MgSn2Te3 (P-3m1)

MgSn2Te3 was derived from CaSn2Te3 (P-3m1) by replacing Ca by Mg.

VASP relaxed the cell in r2SCAN, with PBE PAW potentials (Mg, Sn_d, Te), a 520 eV cutoff, Gaussian smearing of 0.1 eV. A copy was also relaxed with PBEsol (Quantum ESPRESSO), the machine-learned potential MACE-MPA-0 and TM (VASP).

Computing times, on virtual CPUs of a shared Intel Xeon server
Method | k-points | One run
r2SCAN (VASP) | 10×10×4 | not given
PBEsol (Quantum ESPRESSO) | 10×10×4 | 2.1 min on 8 CPUs
TPSS (VASP) | 10×10×4 | not given
TM (VASP) | 10×10×4 | not given
HSE06 (VASP) | 10×10×4 | not given
MACE-MPA-0 | n/a | under 1 s on 1 CPU
One run is the wall time to compute the 6-atom cell from scratch, at fixed geometry with those k-points, plus any analysis of its bands, orbitals and charges, which differs between methods. HSE06 (VASP) takes its exact exchange from every second k-point along each axis.

TM is Tao and Mo's meta-GGA, which comes from an expansion of the density matrix. The density of states is a broadened average over interpolated bands, and can be 20% or more from the value at the Fermi level itself.

data_MgSn2Te3
_symmetry_space_group_name_H-M 'P-3m1'
_symmetry_Int_Tables_number 164
_cell_length_a 4.421
_cell_length_b 4.421
_cell_length_c 10.815
_cell_angle_alpha 90
_cell_angle_beta 90
_cell_angle_gamma 120
loop_
_atom_site_label
_atom_site_fract_x
_atom_site_fract_y
_atom_site_fract_z
Mg1 0 0 0
Sn1 0.3333 0.6667 0.3279
Te1 0 0 0.5
Te2 0.6667 0.3333 0.1495

Property | r2SCAN | PBEsol | MACE-MPA-0 | TM
Formation energy (eV/atom) | −0.477 | −0.448 | −0.472 | −0.466
Volume per atom (Å³) | 30.51 | 29.44 | 30.98 | 29.50
Bulk modulus (GPa) | n/a | 48 | 40 | n/a
Density of states at E_F (states/eV per atom) | 0.01 | 0.02 | n/a | 0.02
Shear modulus (GPa) | n/a | 25 | 21 | n/a
Debye temperature from elasticity (K) | n/a | 220 | 203 | n/a
Highest phonon at Γ (cm⁻¹) | n/a | 197 | 194 | n/a

It has no band gap in r2SCAN. Local-orbital BLYP in the program SIESTA disagrees on the volume per atom, giving 33.52 Å³.

At 0 K, PBEsol finds no imaginary vibration at the zone centre.